Relaxed structures: Y6LuScO2

In Y6LuScO2, every Y atom was replaced by In, La or Yb. Each began in the structure of Y6LuScO2, and the atoms and the lattice relaxed within its symmetry.

Y6LuScO2 (Fm-3m), relaxed in rMS-RPBEl (VASP):
{"group": "Fm-3m", "cell": {"a": 9.851}, "sites": [["Lu", "4a", 0, 0, 0], ["O", "8c", 0.25, 0.25, 0.25], ["Sc", "4b", 0, 0, 0.5], ["Y", "24d", 0, 0.25, 0.25]]}

In6LuScO2 (Fm-3m), unstable to distortion according to a learned potential, relaxed in PBEsol (our DFT code):
{"group": "Fm-3m", "cell": {"a": 9.412}, "sites": [["In", "24d", 0, 0.25, 0.25], ["Lu", "4a", 0, 0, 0], ["O", "8c", 0.25, 0.25, 0.25], ["Sc", "4b", 0, 0, 0.5]]}

In6LuScO2 (Fm-3m), unstable to distortion according to a learned potential, relaxed in rMS-RPBEl (VASP):
{"group": "Fm-3m", "cell": {"a": 9.533}, "sites": [["In", "24d", 0, 0.25, 0.25], ["Lu", "4a", 0, 0, 0], ["O", "8c", 0.25, 0.25, 0.25], ["Sc", "4b", 0, 0, 0.5]]}

In6LuScO2 (Fm-3m), unstable to distortion according to a learned potential, relaxed in HSEsol (our DFT code):
{"group": "Fm-3m", "cell": {"a": 9.377}, "sites": [["In", "24d", 0, 0.25, 0.25], ["Lu", "4a", 0, 0, 0], ["O", "8c", 0.25, 0.25, 0.25], ["Sc", "4b", 0, 0, 0.5]]}

La6LuScO2 (Fm-3m), relaxed in PBEsol (our DFT code):
{"group": "Fm-3m", "cell": {"a": 10.104}, "sites": [["La", "24d", 0, 0.25, 0.25], ["Lu", "4a", 0, 0, 0], ["O", "8c", 0.25, 0.25, 0.25], ["Sc", "4b", 0, 0, 0.5]]}

La6LuScO2 (Fm-3m), relaxed in rMS-RPBEl (VASP):
{"group": "Fm-3m", "cell": {"a": 10.274}, "sites": [["La", "24d", 0, 0.25, 0.25], ["Lu", "4a", 0, 0, 0], ["O", "8c", 0.25, 0.25, 0.25], ["Sc", "4b", 0, 0, 0.5]]}

La6LuScO2 (Fm-3m), relaxed in HSEsol (our DFT code):
{"group": "Fm-3m", "cell": {"a": 10.182}, "sites": [["La", "24d", 0, 0.25, 0.25], ["Lu", "4a", 0, 0, 0], ["O", "8c", 0.25, 0.25, 0.25], ["Sc", "4b", 0, 0, 0.5]]}

Yb6LuScO2 (Fm-3m), relaxed in PBEsol (our DFT code):
{"group": "Fm-3m", "cell": {"a": 9.617}, "sites": [["Lu", "4a", 0, 0, 0], ["O", "8c", 0.25, 0.25, 0.25], ["Sc", "4b", 0, 0, 0.5], ["Yb", "24d", 0, 0.25, 0.25]]}

Yb6LuScO2 (Fm-3m), relaxed in rMS-RPBEl (VASP):
{"group": "Fm-3m", "cell": {"a": 9.867}, "sites": [["Lu", "4a", 0, 0, 0], ["O", "8c", 0.25, 0.25, 0.25], ["Sc", "4b", 0, 0, 0.5], ["Yb", "24d", 0, 0.25, 0.25]]}

Yb6LuScO2 (Fm-3m), relaxed in HSE06 (our DFT code):
{"group": "Fm-3m", "cell": {"a": 10.12}, "sites": [["Lu", "4a", 0, 0, 0], ["O", "8c", 0.25, 0.25, 0.25], ["Sc", "4b", 0, 0, 0.5], ["Yb", "24d", 0, 0.25, 0.25]]}

Yb6LuScO2 (Fm-3m), relaxed in HSEsol (our DFT code):
{"group": "Fm-3m", "cell": {"a": 9.943}, "sites": [["Lu", "4a", 0, 0, 0], ["O", "8c", 0.25, 0.25, 0.25], ["Sc", "4b", 0, 0, 0.5], ["Yb", "24d", 0, 0.25, 0.25]]}

In6LuScO2 (Fm-3m), held on the lattice of Y6LuScO2, relaxed in r2SCAN (our DFT code):
{"group": "Fm-3m", "cell": {"a": 9.796}, "sites": [["In", "24d", 0, 0.25, 0.25], ["Lu", "4a", 0, 0, 0], ["O", "8c", 0.25, 0.25, 0.25], ["Sc", "4b", 0, 0, 0.5]]}

In6LuScO2 (Fm-3m), held on the lattice of Y6LuScO2, relaxed in PBEsol (our DFT code):
{"group": "Fm-3m", "cell": {"a": 9.642}, "sites": [["In", "24d", 0, 0.25, 0.25], ["Lu", "4a", 0, 0, 0], ["O", "8c", 0.25, 0.25, 0.25], ["Sc", "4b", 0, 0, 0.5]]}

In6LuScO2 (Fm-3m), held on the lattice of Y6LuScO2, relaxed in rMS-RPBEl (VASP):
{"group": "Fm-3m", "cell": {"a": 9.851}, "sites": [["In", "24d", 0, 0.25, 0.25], ["Lu", "4a", 0, 0, 0], ["O", "8c", 0.25, 0.25, 0.25], ["Sc", "4b", 0, 0, 0.5]]}

In6LuScO2 (Fm-3m), held on the lattice of Y6LuScO2, relaxed in HSEsol (our DFT code):
{"group": "Fm-3m", "cell": {"a": 9.703}, "sites": [["In", "24d", 0, 0.25, 0.25], ["Lu", "4a", 0, 0, 0], ["O", "8c", 0.25, 0.25, 0.25], ["Sc", "4b", 0, 0, 0.5]]}
